Relaxed structures: SrCaZrPbO6

A uniaxial stress strained SrCaZrPbO6 along [1-100]. Positive strain is tensile. Indices refer to the conventional cell of the ordered crystal (R3). The atoms and the rest of the lattice relaxed, so that the only stress is the imposed one.

SrCaZrPbO6 (R3), relaxed in r2SCAN:
{"group": "R3", "cell": {"a": 5.811, "c": 14.405}, "sites": [["Ca", "3a", 0, 0, 0.5039], ["O", "9b", 0.0019, 0.6011, 0.5404], ["O", "9b", 0.0237, 0.4317, 0.0414], ["Pb", "3a", 0, 0, 0.7818], ["Sr", "3a", 0, 0, 0.0197], ["Zr", "3a", 0, 0, 0.2791]]}

SrCaZrPbO6 (R3), relaxed in r2SCAN+rVV10:
{"group": "R3", "cell": {"a": 5.8, "c": 14.321}, "sites": [["Ca", "3a", 0, 0, 0.505], ["O", "9b", 0.0019, 0.6017, 0.54], ["O", "9b", 0.0234, 0.4312, 0.041], ["Pb", "3a", 0, 0, 0.7817], ["Sr", "3a", 0, 0, 0.0207], ["Zr", "3a", 0, 0, 0.2791]]}

SrCaZrPbO6 (R3), -1.6% uniaxial strain along [1-100], relaxed in r2SCAN:
10
Lattice="-1.6511 -4.8281 -2.9221 3.3013 -4.8276 -0.0002 -1.6509 -4.8277 2.9213" pbc="T T T"
O 0.013 -7.828 -2.325
O 1.164 -5.425 -1.13
O -1.539 -5.429 -0.479
Pb -0.007 -11.326 0.001
Ca 0.004 -7.287 -0.007
Zr -0.007 -4.043 -0.002
Sr 0.008 -0.273 0.01
O -1.983 -7.828 1.166
O 1.968 -7.839 1.186
O 0.375 -5.43 1.576

SrCaZrPbO6 (R3), -1.6% uniaxial strain along [1-100], relaxed in PBEsol:
10
Lattice="-1.6454 -4.8223 -2.9119 3.2892 -4.8216 -0.0001 -1.6453 -4.8221 2.9115" pbc="T T T"
O 0.015 -7.833 -2.302
O 1.168 -5.423 -1.107
O -1.521 -5.428 -0.494
Pb -0.008 -11.308 0.002
Ca 0.004 -7.261 -0.007
Zr -0.007 -4.033 -0.002
Sr 0.008 -0.242 0.009
O -1.965 -7.833 1.153
O 1.947 -7.844 1.179
O 0.353 -5.428 1.567

SrCaZrPbO6 (R3), -1.6% uniaxial strain along [1-100], relaxed in r2SCAN+rVV10:
10
Lattice="-1.6485 -4.8006 -2.916 3.2938 -4.7995 0.0002 -1.6483 -4.8006 2.916" pbc="T T T"
O 0.011 -7.778 -2.316
O 1.163 -5.389 -1.128
O -1.538 -5.394 -0.48
Pb -0.008 -11.26 0.002
Ca 0.003 -7.26 -0.007
Zr -0.007 -4.019 -0.002
Sr 0.008 -0.286 0.01
O -1.978 -7.778 1.164
O 1.96 -7.79 1.185
O 0.373 -5.396 1.574

SrCaZrPbO6 (R3), -0.8% uniaxial strain along [1-100], relaxed in r2SCAN:
10
Lattice="-1.6644 -4.8145 -2.9139 3.3282 -4.8142 -0.0002 -1.6643 -4.8142 2.9134" pbc="T T T"
O 0.011 -7.805 -2.325
O 1.173 -5.411 -1.123
O -1.549 -5.413 -0.472
Pb -0.003 -11.293 0.001
Ca 0.002 -7.273 -0.004
Zr -0.003 -4.031 -0.001
Sr 0.004 -0.279 0.005
O -2 -7.806 1.159
O 1.988 -7.811 1.178
O 0.375 -5.413 1.579

SrCaZrPbO6 (R3), -0.8% uniaxial strain along [1-100], relaxed in PBEsol:
10
Lattice="-1.6585 -4.8084 -2.9037 3.3162 -4.8081 -0.0001 -1.6585 -4.8083 2.9035" pbc="T T T"
O 0.014 -7.81 -2.302
O 1.177 -5.409 -1.1
O -1.53 -5.411 -0.488
Pb -0.004 -11.274 0.001
Ca 0.002 -7.246 -0.003
Zr -0.004 -4.021 -0.001
Sr 0.004 -0.247 0.005
O -1.982 -7.81 1.146
O 1.966 -7.815 1.17
O 0.353 -5.411 1.571

SrCaZrPbO6 (R3), -0.8% uniaxial strain along [1-100], relaxed in r2SCAN+rVV10:
10
Lattice="-1.6614 -4.7867 -2.908 3.321 -4.7861 0 -1.6613 -4.7867 2.9079" pbc="T T T"
O 0.01 -7.755 -2.316
O 1.173 -5.375 -1.121
O -1.547 -5.377 -0.473
Pb -0.004 -11.227 0.001
Ca 0.001 -7.246 -0.004
Zr -0.004 -4.008 -0.001
Sr 0.004 -0.291 0.005
O -1.994 -7.755 1.156
O 1.98 -7.761 1.175
O 0.373 -5.378 1.578

SrCaZrPbO6 (R3), +0.8% uniaxial strain along [1-100], relaxed in r2SCAN:
10
Lattice="-1.6909 -4.7896 -2.8969 3.3822 -4.7899 0.0003 -1.6909 -4.79 2.8974" pbc="T T T"
O 0.007 -7.765 -2.321
O 1.192 -5.385 -1.11
O -1.568 -5.383 -0.46
Pb 0.003 -11.233 0
Ca -0.002 -7.246 0.004
Zr 0.003 -4.01 0.001
Sr -0.004 -0.289 -0.005
O -2.034 -7.764 1.148
O 2.027 -7.759 1.162
O 0.376 -5.383 1.585

SrCaZrPbO6 (R3), +0.8% uniaxial strain along [1-100], relaxed in PBEsol:
10
Lattice="-1.6847 -4.7832 -2.8866 3.3702 -4.7836 0.0002 -1.6847 -4.7834 2.887" pbc="T T T"
O 0.011 -7.769 -2.299
O 1.196 -5.383 -1.086
O -1.549 -5.381 -0.474
Pb 0.004 -11.212 -0.001
Ca -0.002 -7.218 0.004
Zr 0.004 -3.999 0.001
Sr -0.004 -0.256 -0.005
O -2.015 -7.768 1.133
O 2.005 -7.764 1.154
O 0.354 -5.381 1.577

SrCaZrPbO6 (R3), +0.8% uniaxial strain along [1-100], relaxed in r2SCAN+rVV10:
10
Lattice="-1.6871 -4.7614 -2.8912 3.3757 -4.762 0.0001 -1.687 -4.7615 2.8913" pbc="T T T"
O 0.009 -7.714 -2.314
O 1.193 -5.349 -1.108
O -1.566 -5.347 -0.461
Pb 0.004 -11.166 -0.001
Ca -0.001 -7.22 0.004
Zr 0.004 -3.987 0.001
Sr -0.004 -0.301 -0.005
O -2.026 -7.713 1.143
O 2.02 -7.708 1.157
O 0.375 -5.347 1.585

SrCaZrPbO6 (R3), +1.6% uniaxial strain along [1-100], relaxed in r2SCAN:
10
Lattice="-1.7044 -4.7787 -2.8879 3.409 -4.7792 0.0007 -1.7043 -4.7795 2.8891" pbc="T T T"
O 0.005 -7.748 -2.319
O 1.201 -5.373 -1.104
O -1.577 -5.37 -0.453
Pb 0.006 -11.206 -0.001
Ca -0.005 -7.234 0.008
Zr 0.007 -4.001 0.002
Sr -0.007 -0.293 -0.011
O -2.05 -7.745 1.142
O 2.046 -7.737 1.155
O 0.376 -5.37 1.588

SrCaZrPbO6 (R3), +1.6% uniaxial strain along [1-100], relaxed in PBEsol:
10
Lattice="-1.698 -4.7718 -2.8776 3.3971 -4.7725 0.0006 -1.6979 -4.7725 2.8786" pbc="T T T"
O 0.009 -7.751 -2.296
O 1.205 -5.371 -1.08
O -1.558 -5.367 -0.468
Pb 0.007 -11.185 -0.001
Ca -0.005 -7.205 0.007
Zr 0.008 -3.99 0.002
Sr -0.007 -0.26 -0.01
O -2.032 -7.749 1.127
O 2.024 -7.742 1.146
O 0.354 -5.368 1.579

SrCaZrPbO6 (R3), +1.6% uniaxial strain along [1-100], relaxed in r2SCAN+rVV10:
10
Lattice="-1.7 -4.7501 -2.8825 3.403 -4.7514 0.0003 -1.6999 -4.7504 2.8828" pbc="T T T"
O 0.007 -7.696 -2.312
O 1.203 -5.337 -1.102
O -1.575 -5.333 -0.454
Pb 0.008 -11.139 -0.002
Ca -0.003 -7.208 0.008
Zr 0.007 -3.977 0.002
Sr -0.007 -0.305 -0.01
O -2.042 -7.694 1.137
O 2.04 -7.685 1.149
O 0.375 -5.333 1.587

SrCaZrPbO6 (R3), +1.6% uniaxial strain along [1-100], other dimensions held, relaxed in r2SCAN:
10
Lattice="-1.7044 -4.8017 -2.9057 3.4089 -4.8017 0 -1.7044 -4.8017 2.9057" pbc="T T T"
O 0.004 -7.787 -2.335
O 1.199 -5.4 -1.112
O -1.578 -5.398 -0.458
Pb 0.004 -11.259 -0.002
Ca -0.004 -7.258 0.005
Zr 0.005 -4.019 0.001
Sr -0.005 -0.286 -0.008
O -2.053 -7.783 1.154
O 2.049 -7.779 1.165
O 0.378 -5.399 1.59

SrCaZrPbO6 (R3), +1.6% uniaxial strain along [1-100], other dimensions held, relaxed in PBEsol:
10
Lattice="-1.6983 -4.7954 -2.8953 3.3967 -4.7954 0 -1.6983 -4.7954 2.8953" pbc="T T T"
O 0.007 -7.791 -2.312
O 1.203 -5.399 -1.088
O -1.558 -5.396 -0.473
Pb 0.005 -11.24 -0.002
Ca -0.004 -7.23 0.004
Zr 0.005 -4.009 0.001
Sr -0.005 -0.253 -0.007
O -2.035 -7.788 1.139
O 2.027 -7.784 1.156
O 0.355 -5.397 1.582
